SbAsSSeI2 (P21)

This crystal was derived from Sb2SSeI2 (Pmn21; itself made from SbSI by substitution) by making a 2 + 2 superlattice of Sb and As (100) planes (on the ordered crystal's own axes).

How was it computed?
We optimised the atoms and lattice with plane-wave PBE+D3(BJ) in VASP, keeping the symmetry. We then ran the hybrid HSE06@PBE (GPAW) on the result.

Computing times, on virtual CPUs of a shared server
Method | k-points | One run
PBE+D3(BJ) (VASP) | 3×3×2 | not given
mBJ (VASP) | 3×3×2 | not given
HSE06@PBE (GPAW) | 2×2×1 | 3.4 min on 6 CPUs
One run is the wall time to compute the 24-atom cell from scratch, at fixed geometry with those k-points, plus any analysis of its bands, orbitals and charges, which differs between methods.

Spin-orbit coupling is left out of the properties listed below, though the crystal holds I. The formation energy's elemental references include the I2 molecule and the S8 molecule.

Where are the atoms?
The crystal is monoclinic, P21 (No. 4), with a = 7.968 Å, b = 10.201 Å, c = 8.461 Å, β = 90.9°. Its sites are S 2a (0.608, 0.4578, 0.598), 2a (0.139, 0.4580, 0.596); Se 2a (0.612, 0.0499, 0.079), 2a (0.131, 0.0447, 0.080); As 2a (0.372, 0.8873, 0.145), 2a (0.633, 0.1066, 0.360); Sb 2a (0.132, 0.3595, 0.871), 2a (0.132, 0.1373, 0.374); I 2a (0.379, 0.1667, 0.726), 2a (0.131, 0.6813, 0.278), 2a (0.375, 0.3300, 0.243), 2a (0.870, 0.3209, 0.242).

What is known of its stability?
At 0 K, the machine-learned potential PET-MAD-S 1.6+D3(BJ) finds no imaginary vibration at the zone centre.

What does the calculation predict?
Property | PBE+D3(BJ) | HSE06@PBE
Band gap (eV) | 1.30 | 1.95
Formation energy (eV/atom) | −0.424 | n/a
Volume per atom (Å³) | 28.65 | n/a

In PBE+D3(BJ) the gap is indirect; the valence edge is mainly I p; the conduction edge is mainly Sb p and As p.